SrTeO4 (C2/c)

The starting structure is a calculated one from the Alexandria database (agm005794398).

Structure relaxed by PBEsol in the program VASP. Also run on that structure: the hybrid HSE06 (VASP) and r2SCAN (GPAW). Relaxed separately: the machine-learned potential SevenNet-0.

Computing times, on virtual CPUs of a shared Intel Xeon server
Method | k-points | One run
PBEsol (VASP) | 5×5×6 | not given
r2SCAN (GPAW) | 5×5×6 | 6.1 min on 8 CPUs
HSE06 (VASP) | 3×3×3 | not given
HSE03 (VASP) | 3×3×3 | not given
SevenNet-0 | n/a | under 1 s on 1 CPU
One run is the wall time to compute the 12-atom cell from scratch, at fixed geometry with those k-points, plus any analysis of its bands, orbitals and charges, which differs between methods.

Spin-orbit coupling is left out of the properties listed below, though the crystal holds Te.

Property | Method and value
Band gap (eV) | PBEsol gives 1.49, HSE06 gives 3.15, r2SCAN gives 2.07
Formation energy (eV/atom) | PBEsol gives −1.836, SevenNet-0 gives −1.788
Volume per atom (Å³) | PBEsol gives 14.25, SevenNet-0 gives 14.96
Mean static permittivity | PBEsol gives 11.4
Bulk modulus (GPa) | PBEsol gives 73, SevenNet-0 gives 65
Harmonic-mean electron mass (m_e) | PBEsol gives 0.412
Mean electronic permittivity | PBEsol gives 3.86
Shear modulus (GPa) | PBEsol gives 43, SevenNet-0 gives 36
Debye temperature from elasticity (K) | PBEsol gives 385, SevenNet-0 gives 354
Highest TO phonon at Γ (cm⁻¹) | PBEsol gives 774, SevenNet-0 gives 749

In PBEsol the valence edge is mainly O p; the conduction edge is mainly O p and Te s.

At 0 K, PBEsol finds no imaginary vibration at the zone centre.

data_SrTeO4
_symmetry_space_group_name_H-M 'C2/c'
_symmetry_Int_Tables_number 15
_cell_length_a 7.34
_cell_length_b 11.319
_cell_length_c 5.005
_cell_angle_alpha 90
_cell_angle_beta 124.68
_cell_angle_gamma 90
loop_
_atom_site_label
_atom_site_fract_x
_atom_site_fract_y
_atom_site_fract_z
O1 0.1568 0.3016 0.1856
O2 0.3043 0.0391 0.2894
Sr1 0 0.1485 0.75
Te1 0 0.4125 0.25

Sr has 8 O at 2.42 to 3.01 Å; Te has 6 O at 1.85 to 2.12 Å.